Relaxed structures: Cu2B2STe2Se

In Cu2B2STe2Se, every Cu atom was replaced by Li, Ag or Au. Each began in the structure of Cu2B2STe2Se, and the atoms and the lattice relaxed within its symmetry.

Li2B2STe2Se (C2), relaxed in PBEsol:
{"group": "C2", "cell": {"a": 10.485, "b": 6.025, "c": 5.594, "beta": 120.97}, "sites": [["B", "4c", 0.1127, 0.4774, 0.3749], ["Li", "4c", 0.0745, 0.9983, 0.8192], ["S", "2b", 0, 0.3173, 0.5], ["Se", "2a", 0, 0.6517, 0], ["Te", "4c", 0.2488, 0.7345, 0.7076]]}

Au2B2STe2Se (C2), unstable to distortion according to a learned potential, relaxed in PBEsol:
{"group": "C2", "cell": {"a": 11.024, "b": 6.056, "c": 5.474, "beta": 119.35}, "sites": [["Au", "4c", 0.1072, 0.0034, 0.4279], ["B", "4c", 0.1095, 0.5179, 0.8541], ["S", "2b", 0, 0.662, 0.5], ["Se", "2a", 0, 0.3361, 0], ["Te", "4c", 0.2348, 0.7849, 0.1824]]}
